Relaxed structures: Ca3Pd2As4

Films of Ca3Pd2As4 were cut with (001) or (110) faces. Each has the bulk's composition, and bare surfaces. Indices refer to the conventional cell of the ordered crystal (C2/m). The in-plane lattice was held at the bulk's, and all atoms relaxed.

Ca3Pd2As4 (C2/m), relaxed in PBEsol:
{"group": "C2/m", "cell": {"a": 10.824, "b": 4.36, "c": 8.193, "beta": 101.45}, "sites": [["As", "4i", 0.0583, 0, 0.3843], ["As", "4i", 0.2234, 0.5, 0.0617], ["Ca", "2a", 0, 0, 0], ["Ca", "4i", 0.1634, 0.5, 0.6651], ["Pd", "4i", 0.1083, 0.5, 0.2835]]}

Ca3Pd2As4 (C2/m), relaxed in r2SCAN+SOC:
{"group": "C2/m", "cell": {"a": 10.936, "b": 4.388, "c": 8.257, "beta": 101.11}, "sites": [["As", "4i", 0.0587, 0, 0.385], ["As", "4i", 0.222, 0.5, 0.0599], ["Ca", "2a", 0, 0, 0], ["Ca", "4i", 0.1629, 0.5, 0.6649], ["Pd", "4i", 0.1088, 0.5, 0.2831]]}

The (001) surface of Ca3Pd2As4 (C2/m), 16.1 Å film, relaxed in r2SCAN:
18
Lattice="4.3883 0 0 -2.1941 5.4678 0 0 0 27.1946" pbc="T T F"
As 0 1.757 6.484
Ca 0 4.915 6.896
Pd 2.194 2.506 7.154
As 2.194 3.953 9.048
Ca 0 1.689 9.54
As 0 4.825 10.015
Pd 2.194 0.94 11.847
Ca 2.194 3.989 12.256
As 0 1.643 12.669
As 0 3.291 14.525
Ca 2.194 0.946 14.939
Pd 2.194 3.994 15.348
As 0 0.109 17.18
Ca 0 3.246 17.655
As 2.194 0.981 18.147
Pd 2.194 2.428 20.041
Ca 0 0.019 20.298
As 0 3.178 20.711

The (001) surface of Ca3Pd2As4 (C2/m), 16.1 Å film, relaxed in PBEsol:
18
Lattice="4.3599 0 0 -2.18 5.4119 0 0 0 27.1946" pbc="T T F"
As 0 1.682 6.552
Ca 0 4.817 6.958
Pd 2.18 2.436 7.208
As 2.18 3.893 9.084
Ca 0 1.648 9.578
As 0 4.749 10.057
Pd 2.18 0.925 11.865
Ca 2.18 3.946 12.266
As 0 1.624 12.671
As 0 3.26 14.524
Ca 2.18 0.938 14.929
Pd 2.18 3.958 15.329
As 0 0.135 17.138
Ca 0 3.236 17.617
As 2.18 0.991 18.111
Pd 2.18 2.448 19.987
Ca 0 0.067 20.237
As 0 3.201 20.643

The (001) surface of Ca3Pd2As4 (C2/m), 16.1 Å film, relaxed in r2SCAN+SOC:
18
Lattice="4.3885 0 0 -2.1942 5.4683 0 0 0 27.1946" pbc="T T F"
As 0 1.759 6.484
Ca 0 4.917 6.898
Pd 2.194 2.508 7.154
As 2.194 3.953 9.049
Ca 0 1.689 9.541
As 0 4.828 10.014
Pd 2.194 0.94 11.847
Ca 2.194 3.989 12.256
As 0 1.642 12.67
As 0 3.292 14.525
Ca 2.194 0.945 14.939
Pd 2.194 3.994 15.348
As 0 0.107 17.181
Ca 0 3.245 17.654
As 2.194 0.982 18.145
Pd 2.194 2.427 20.041
Ca 0 0.018 20.297
As 0 3.175 20.71

The (110) surface of Ca3Pd2As4 (C2/m), 8.1 Å film, relaxed in r2SCAN:
18
Lattice="8.2573 0.0201 0 -1.0691 5.7938 0 0 0 20.1903" pbc="T T F"
As -0.748 4.506 6.994
Pd 5.36 5.574 6.962
Ca 2.136 5.156 7.071
As 2.947 2.324 7.716
Ca 0.022 1.717 8.072
As 5.128 1.303 8.211
As 0.066 4.586 9.31
Ca 5.164 4.155 9.443
Pd 2.205 3.578 9.744
Pd 6.064 1.468 10.447
Ca 3.105 0.892 10.748
As -0.054 0.44 10.88
As 3.141 3.744 11.979
Ca -0.009 3.31 12.118
As 5.322 2.723 12.474
Ca 5.064 5.685 13.119
As 0.76 0.52 13.196
Pd 1.84 5.267 13.228

The (110) surface of Ca3Pd2As4 (C2/m), 8.1 Å film, relaxed in PBEsol:
18
Lattice="8.194 0.0013 0 -1.074 5.7347 0 0 0 20.1903" pbc="T T F"
As -0.764 4.437 7.004
Pd 5.288 5.468 6.983
Ca 2.106 5.089 7.102
As 2.904 2.286 7.738
Ca 0.018 1.675 8.085
As 5.109 1.307 8.2
As 0.036 4.515 9.32
Ca 5.106 4.114 9.47
Pd 2.173 3.532 9.754
Pd 6.022 1.443 10.437
Ca 3.089 0.861 10.72
As -0.035 0.458 10.871
As 3.085 3.668 11.99
Ca -0.018 3.299 12.105
As 5.29 2.688 12.452
Ca 5.015 5.621 13.088
As 0.765 0.537 13.186
Pd 1.833 5.242 13.208

The (110) surface of Ca3Pd2As4 (C2/m), 8.1 Å film, relaxed in r2SCAN+SOC:
18
Lattice="8.257 0.0213 0 -1.0683 5.7945 0 0 0 20.1903" pbc="T T F"
As -0.745 4.512 6.993
Pd 5.362 5.577 6.961
Ca 2.138 5.159 7.071
As 2.947 2.326 7.717
Ca 0.021 1.72 8.072
As 5.129 1.304 8.212
As 0.066 4.588 9.31
Ca 5.164 4.156 9.442
Pd 2.204 3.581 9.743
Pd 6.066 1.468 10.447
Ca 3.106 0.893 10.749
As -0.054 0.439 10.88
As 3.141 3.744 11.979
Ca -0.008 3.308 12.119
As 5.323 2.722 12.473
Ca 5.063 5.684 13.12
As 0.758 0.516 13.197
Pd 1.84 5.266 13.229
